Relaxed structures: Hf2ZrSiC4

The Zr and Hf atoms of Hf2ZrSiC4 were arranged in different patterns on the sites that they share. All patterns used one cell of 16 atoms with 6 of these sites, and the atoms and the lattice relaxed.

Hf2ZrSiC4 (P3m1), P3m1 order with 20% unlike pairs, relaxed in HSE06:
{"group": "P3m1", "cell": {"a": 3.507, "c": 10.955}, "sites": [["C", "1a", 0, 0, 0.7362], ["C", "1b", "1/3", "2/3", 0.2549], ["C", "1c", "2/3", "1/3", 0.5243], ["C", "1c", "2/3", "1/3", 0.994], ["Hf", "1b", "1/3", "2/3", 0.0569], ["Hf", "1c", "2/3", "1/3", 0.793], ["Si", "1a", 0, 0, 0.5697], ["Zr", "1c", "2/3", "1/3", 0.3191]]}

Hf2ZrSiC4 (P3m1), P3m1 order with 20% unlike pairs, relaxed in PBEsol:
{"group": "P3m1", "cell": {"a": 3.488, "c": 10.907}, "sites": [["C", "1a", 0, 0, 0.2637], ["C", "1b", "1/3", "2/3", 0.746], ["C", "1c", "2/3", "1/3", 0.0054], ["C", "1c", "2/3", "1/3", 0.4753], ["Hf", "1b", "1/3", "2/3", 0.9436], ["Hf", "1c", "2/3", "1/3", 0.2056], ["Si", "1a", 0, 0, 0.4315], ["Zr", "1c", "2/3", "1/3", 0.681]]}

Hf2ZrSiC4 (P3m1), P3m1 order with 20% unlike pairs, relaxed in r2SCAN:
{"group": "P3m1", "cell": {"a": 3.507, "c": 10.985}, "sites": [["C", "1a", 0, 0, 0.0062], ["C", "1a", 0, 0, 0.4753], ["C", "1b", "1/3", "2/3", 0.2635], ["C", "1c", "2/3", "1/3", 0.7463], ["Hf", "1a", 0, 0, 0.2062], ["Hf", "1c", "2/3", "1/3", 0.9436], ["Si", "1b", "1/3", "2/3", 0.4299], ["Zr", "1a", 0, 0, 0.6809]]}

Hf2ZrSiC4 (P3m1), P3m1 order with 40% unlike pairs, relaxed in HSE06:
{"group": "P3m1", "cell": {"a": 3.504, "c": 10.982}, "sites": [["C", "1a", 0, 0, 0.5229], ["C", "1a", 0, 0, 0.9928], ["C", "1b", "1/3", "2/3", 0.7349], ["C", "1c", "2/3", "1/3", 0.2575], ["Hf", "1a", 0, 0, 0.3207], ["Hf", "1a", 0, 0, 0.7924], ["Si", "1b", "1/3", "2/3", 0.5688], ["Zr", "1c", "2/3", "1/3", 0.0579]]}

Hf2ZrSiC4 (P3m1), P3m1 order with 40% unlike pairs, relaxed in PBEsol:
{"group": "P3m1", "cell": {"a": 3.483, "c": 10.947}, "sites": [["C", "1a", 0, 0, 0.7346], ["C", "1b", "1/3", "2/3", 0.2578], ["C", "1c", "2/3", "1/3", 0.5229], ["C", "1c", "2/3", "1/3", 0.9927], ["Hf", "1c", "2/3", "1/3", 0.3211], ["Hf", "1c", "2/3", "1/3", 0.7936], ["Si", "1a", 0, 0, 0.5674], ["Zr", "1b", "1/3", "2/3", 0.058]]}

Hf2ZrSiC4 (P3m1), P3m1 order with 40% unlike pairs, relaxed in r2SCAN:
{"group": "P3m1", "cell": {"a": 3.502, "c": 11.021}, "sites": [["C", "1a", 0, 0, 0.2654], ["C", "1b", "1/3", "2/3", 0.7419], ["C", "1c", "2/3", "1/3", 0.0083], ["C", "1c", "2/3", "1/3", 0.4773], ["Hf", "1c", "2/3", "1/3", 0.2073], ["Hf", "1c", "2/3", "1/3", 0.6786], ["Si", "1a", 0, 0, 0.4312], ["Zr", "1b", "1/3", "2/3", 0.942]]}

Hf2ZrSiC4 (P3m1), P3m1 order with 30% unlike pairs, relaxed in HSE06:
{"group": "P3m1", "cell": {"a": 3.505, "c": 21.937}, "sites": [["C", "1a", 0, 0, 0.0034], ["C", "1a", 0, 0, 0.2383], ["C", "1a", 0, 0, 0.5032], ["C", "1a", 0, 0, 0.7381], ["C", "1b", "1/3", "2/3", 0.1324], ["C", "1b", "1/3", "2/3", 0.6321], ["C", "1c", "2/3", "1/3", 0.3729], ["C", "1c", "2/3", "1/3", 0.8709], ["Hf", "1a", 0, 0, 0.1037], ["Hf", "1a", 0, 0, 0.6035], ["Hf", "1a", 0, 0, 0.8394], ["Hf", "1c", "2/3", "1/3", 0.4717], ["Si", "1b", "1/3", "2/3", 0.2155], ["Si", "1b", "1/3", "2/3", 0.7152], ["Zr", "1a", 0, 0, 0.3407], ["Zr", "1c", "2/3", "1/3", 0.9709]]}

Hf2ZrSiC4 (P3m1), P3m1 order with 30% unlike pairs, relaxed in PBEsol:
{"group": "P3m1", "cell": {"a": 3.486, "c": 21.852}, "sites": [["C", "1a", 0, 0, 0.0033], ["C", "1a", 0, 0, 0.2382], ["C", "1a", 0, 0, 0.503], ["C", "1a", 0, 0, 0.738], ["C", "1b", "1/3", "2/3", 0.1325], ["C", "1b", "1/3", "2/3", 0.632], ["C", "1c", "2/3", "1/3", 0.3734], ["C", "1c", "2/3", "1/3", 0.8707], ["Hf", "1a", 0, 0, 0.1032], ["Hf", "1a", 0, 0, 0.6028], ["Hf", "1a", 0, 0, 0.8391], ["Hf", "1c", "2/3", "1/3", 0.472], ["Si", "1b", "1/3", "2/3", 0.2163], ["Si", "1b", "1/3", "2/3", 0.7158], ["Zr", "1a", 0, 0, 0.3408], ["Zr", "1c", "2/3", "1/3", 0.9708]]}

Hf2ZrSiC4 (P3m1), P3m1 order with 30% unlike pairs, relaxed in r2SCAN:
{"group": "P3m1", "cell": {"a": 3.504, "c": 22.008}, "sites": [["C", "1a", 0, 0, 0.0038], ["C", "1a", 0, 0, 0.2383], ["C", "1a", 0, 0, 0.5034], ["C", "1a", 0, 0, 0.7381], ["C", "1b", "1/3", "2/3", 0.1325], ["C", "1b", "1/3", "2/3", 0.632], ["C", "1c", "2/3", "1/3", 0.3736], ["C", "1c", "2/3", "1/3", 0.8705], ["Hf", "1a", 0, 0, 0.1035], ["Hf", "1a", 0, 0, 0.6032], ["Hf", "1a", 0, 0, 0.8389], ["Hf", "1c", "2/3", "1/3", 0.4721], ["Si", "1b", "1/3", "2/3", 0.2155], ["Si", "1b", "1/3", "2/3", 0.7151], ["Zr", "1a", 0, 0, 0.3408], ["Zr", "1c", "2/3", "1/3", 0.9708]]}

Hf2ZrSiC4 (P3m1), P3m1 order with 10% unlike pairs, relaxed in HSE06:
{"group": "P3m1", "cell": {"a": 3.505, "c": 21.938}, "sites": [["C", "1a", 0, 0, 0.0021], ["C", "1a", 0, 0, 0.2368], ["C", "1a", 0, 0, 0.5045], ["C", "1a", 0, 0, 0.7396], ["C", "1b", "1/3", "2/3", 0.131], ["C", "1b", "1/3", "2/3", 0.6335], ["C", "1c", "2/3", "1/3", 0.3719], ["C", "1c", "2/3", "1/3", 0.872], ["Hf", "1a", 0, 0, 0.1024], ["Hf", "1a", 0, 0, 0.6048], ["Hf", "1a", 0, 0, 0.8408], ["Hf", "1c", "2/3", "1/3", 0.9707], ["Si", "1b", "1/3", "2/3", 0.2141], ["Si", "1b", "1/3", "2/3", 0.7166], ["Zr", "1a", 0, 0, 0.3393], ["Zr", "1c", "2/3", "1/3", 0.4718]]}

Hf2ZrSiC4 (P3m1), P3m1 order with 10% unlike pairs, relaxed in PBEsol:
{"group": "P3m1", "cell": {"a": 3.486, "c": 21.856}, "sites": [["C", "1a", 0, 0, 0.0016], ["C", "1a", 0, 0, 0.2363], ["C", "1a", 0, 0, 0.5048], ["C", "1a", 0, 0, 0.74], ["C", "1b", "1/3", "2/3", 0.1306], ["C", "1b", "1/3", "2/3", 0.634], ["C", "1c", "2/3", "1/3", 0.372], ["C", "1c", "2/3", "1/3", 0.8721], ["Hf", "1a", 0, 0, 0.1014], ["Hf", "1a", 0, 0, 0.6046], ["Hf", "1a", 0, 0, 0.841], ["Hf", "1c", "2/3", "1/3", 0.9707], ["Si", "1b", "1/3", "2/3", 0.2143], ["Si", "1b", "1/3", "2/3", 0.7177], ["Zr", "1a", 0, 0, 0.3389], ["Zr", "1c", "2/3", "1/3", 0.4721]]}

Hf2ZrSiC4 (P3m1), P3m1 order with 10% unlike pairs, relaxed in r2SCAN:
{"group": "P3m1", "cell": {"a": 3.504, "c": 22.008}, "sites": [["C", "1a", 0, 0, 0.0018], ["C", "1a", 0, 0, 0.2362], ["C", "1a", 0, 0, 0.5054], ["C", "1a", 0, 0, 0.7402], ["C", "1b", "1/3", "2/3", 0.1304], ["C", "1b", "1/3", "2/3", 0.6341], ["C", "1c", "2/3", "1/3", 0.372], ["C", "1c", "2/3", "1/3", 0.8721], ["Hf", "1a", 0, 0, 0.1015], ["Hf", "1a", 0, 0, 0.6052], ["Hf", "1a", 0, 0, 0.841], ["Hf", "1c", "2/3", "1/3", 0.9706], ["Si", "1b", "1/3", "2/3", 0.2134], ["Si", "1b", "1/3", "2/3", 0.7171], ["Zr", "1a", 0, 0, 0.3387], ["Zr", "1c", "2/3", "1/3", 0.4722]]}
